Computed properties of Al4TeS3 (Pm-3m)

Al4TeS3 was derived from GaTe (Fm-3m) by replacing Ga by Al, then replacing 75% of the Te by S in an ordered pattern.

r2SCAN: meta-GGA DFT (VASP), gave the structure
PET-OMat-S: machine-learned potential, relaxed for itself

Computing times, on virtual CPUs of a shared Intel Xeon server
Method | k-points | One run
r2SCAN (VASP) | 7×7×7 | not given
r2SCAN (GPAW) | 7×7×7 | 1.9 min on 2 CPUs
MS2 (GPAW) | 7×7×7 | 2.4 min on 2 CPUs
r2SCAN-L (VASP) | 7×7×7 | not given
PET-OMat-S | n/a | under 1 s on 1 CPU
One run is the wall time to compute the 8-atom cell from scratch, at fixed geometry with those k-points, plus any analysis of its bands, orbitals and charges, which differs between methods.

A machine-learned potential finds that this structure, once disturbed, distorts and gains at least 170 meV per atom. r2SCAN: This metal's shear constants change too much with the k-mesh or smearing to give. The formation energy's elemental references include the S8 molecule. The density of states is a broadened average over interpolated bands, and can be 20% or more from the value at the Fermi level itself.

The crystal is cubic (Pm-3m). Its primitive cell in extended XYZ format, in Å:
8
Lattice="-5.3757 0 0 0 0 5.3757 0 5.3757 0" pbc="T T T"
Al 0 0 0
Al 0 2.688 2.688
Al -2.688 2.688 0
Al -2.688 0 2.688
S -2.688 2.688 2.688
S -2.688 0 0
S 0 0 2.688
Te 0 2.688 0

At 0 K, PBEsol in the program VASP finds it unstable, with imaginary vibration at the zone centre (down to 116i cm⁻¹).

Formation energy (eV/atom): r2SCAN gives −0.366, PET-OMat-S gives −0.340
Volume per atom (Å³): r2SCAN gives 19.42, PET-OMat-S gives 19.82
Bulk modulus (GPa): r2SCAN gives 71, PET-OMat-S gives 69
Density of states within 0.4 eV of E_F (states/eV per atom): r2SCAN gives 0.32

It has no band gap in r2SCAN, and the states at the Fermi level are mainly Al s and S p. RPA@r2SCAN in the program VASP has no result, as it didn't converge within the allowed steps.